Crystal record: AlIn3Ga2As6 (P1)

AlIn3Ga2As6 was modelled from In2GaAs3 (Imm2; itself made from InAs by substitution) by replacing 25% of the In by Al in an ordered pattern.

PBEsol: plane-wave DFT (GPAW), gave the structure
MACE-MPA-0: machine-learned potential, relaxed for itself

Computing times, on virtual CPUs of a shared server
Method | k-points | One run
PBEsol (GPAW) | 4×4×4 | 4 min on 4 CPUs
MACE-MPA-0 | n/a | under 1 s on 1 CPU
One run is the wall time to compute the 12-atom cell from scratch, at fixed geometry with those k-points, plus any analysis of its bands, orbitals and charges, which differs between methods.

data_AlIn3Ga2As6
_symmetry_space_group_name_H-M 'P1'
_symmetry_Int_Tables_number 1
_cell_length_a 7.198
_cell_length_b 7.2
_cell_length_c 7.202
_cell_angle_alpha 99.66
_cell_angle_beta 99.63
_cell_angle_gamma 119.97
loop_
_atom_site_label
_atom_site_fract_x
_atom_site_fract_y
_atom_site_fract_z
Ga1 0.1275 0.1216 0.3753
Ga2 0.6241 0.6255 0.8753
As1 0.8471 0.1646 0.4924
As2 0.3436 0.6804 0.9891
As3 0.0027 0.9857 0.0073
As4 0.4881 0.4898 0.5095
As5 0.1697 0.8502 0.5125
As6 0.6493 0.3303 0.9884
Al1 0.29 0.9613 0.8757
In1 0.7898 0.4604 0.3742
In2 0.4566 0.7911 0.3743
In3 0.9615 0.2891 0.876

Band gap (eV): PBEsol gives 0.17
Formation energy (eV/atom): PBEsol gives −0.267, MACE-MPA-0 gives −0.304
Volume per atom (Å³): PBEsol gives 25.39, MACE-MPA-0 gives 26.57
Bulk modulus (GPa): MACE-MPA-0 gives 58

The PBEsol gap is so narrow that the bands may be crossed or inverted. The tight-binding model GFN1-xTB has no result, as it failed a test of convergence.

At 0 K, MACE-MPA-0 finds no imaginary vibration at the zone centre. Its PBEsol energy of mixing from In2GaAs3 and Al2GaAs3 in the Imm2 structure is +3 meV/atom.